Orthorhombic Tc4Mn3B3 from first principles

The starting structure is that of Tc7B3 (P63mc), with the Tc on one of its sites replaced by Mn.

VASP relaxed the atoms and the lattice in PBE, with PBE PAW potentials (B, Mn_pv, Tc_pv), a 520 eV cutoff, Gaussian smearing of 0.1 eV and 4×4×6 k-points along the computed cell's own vectors. The spins are collinear and spin–orbit coupling is left out, so no moment has an orbital part. An atom's moment is the part within a sphere round it, so the atoms' moments needn't add up to the cell's. In a test, such moments on V to Ni lay typically 0.2 to 0.4 μB from measured ordered moments. In a test, a search of spin orders like the one below ended with antiparallel spins for three in four known antiferromagnets, and with parallel ones for seven in eight ferromagnets.

Computing times, on virtual CPUs of a shared Intel Xeon server
Method | k-points | Work | Runs | Total CPU time
PBE (VASP) | 4×4×6 | 1 cell of 20 atoms, relaxed | 8 | 13 h
A total includes any relaxation, mostly from another method's geometry, and further runs for band edges, spin states, other properties or references, whose cells and meshes can differ.

The relaxed crystal lies within 0.1 Å of the higher symmetry P63mc. In a test of crystals so near a higher symmetry, about one in twenty had stopped over 1 meV per atom short of its minimum. The PBE formation energy is against the pure elements, each relaxed by the same method, and has no fitted corrections. In a test on known compounds, such values lay typically 0.05 eV per atom from measured enthalpies, and over 0.18 in one case of ten. It doesn't show whether the crystal is stable against other compounds.

The crystal is orthorhombic (Cmc21). Its 20-atom cell in JSON:
{"lattice_angstrom": [[7.2658, 0.0, 0.0], [-3.6329, 6.2953, 0.0], [0.0, 0.0, 4.7668]], "species": ["B", "B", "B", "B", "B", "B", "Mn", "Mn", "Mn", "Mn", "Mn", "Mn", "Tc", "Tc", "Tc", "Tc", "Tc", "Tc", "Tc", "Tc"], "fractional": [[0.8156, 0.6312, 0.3482], [0.1811, 0.8139, 0.8433], [0.8189, 0.1861, 0.3433], [0.3672, 0.1861, 0.3433], [0.6328, 0.8139, 0.8433], [0.1844, 0.3688, 0.8482], [0.1192, 0.881, 0.2541], [0.8808, 0.119, 0.7541], [0.1201, 0.2401, 0.247], [0.7618, 0.881, 0.2541], [0.2382, 0.119, 0.7541], [0.8799, 0.7599, 0.747], [0.5452, 0.4604, 0.0438], [0.4548, 0.5396, 0.5438], [0.5435, 0.087, 0.0484], [0.9151, 0.4604, 0.0438], [0.0849, 0.5396, 0.5438], [0.4565, 0.913, 0.5484], [0.3346, 0.6692, 0.0861], [0.6654, 0.3308, 0.5861]]}

Spin moments in μB, in the same order of atoms:
PBE: 0.00 −0.01 −0.01 0.01 0.01 0.00 1.64 1.64 0.00 −1.64 −1.64 0.00 0.07 0.07 0.00 −0.07 −0.07 0.00 0.00 0.00

Property | Method and value
Net spin moment of the 20-atom cell | PBE gives 0.00 μB
Formation energy | PBE gives −0.251 eV/atom
Volume | PBE gives 10.90 Å³ per atom

In PBE the state given has antiparallel spins that cancel, and no gap or one of under 0.1 eV. Its spins started with sizes of 4 μB on Mn. The crystal was first relaxed from a start with parallel spins, and two other patterns of signs were then tried at that geometry. The lower lay 14 meV per atom of Mn below the first state, so it was relaxed in its turn and is the one given. The first had no atom with a moment of 0.1 μB or more, with a net moment of 0.00 μB for this cell. An order that wasn't tried may lie lower. The relaxation kept the symmetry of the atoms and their starting spins. Any distortions of under 0.02 Å were then averaged out. The crystal started in the space group P63mc and ended in Cmc21. That change may belong to this one state at 0 K, and need not be seen in a sample.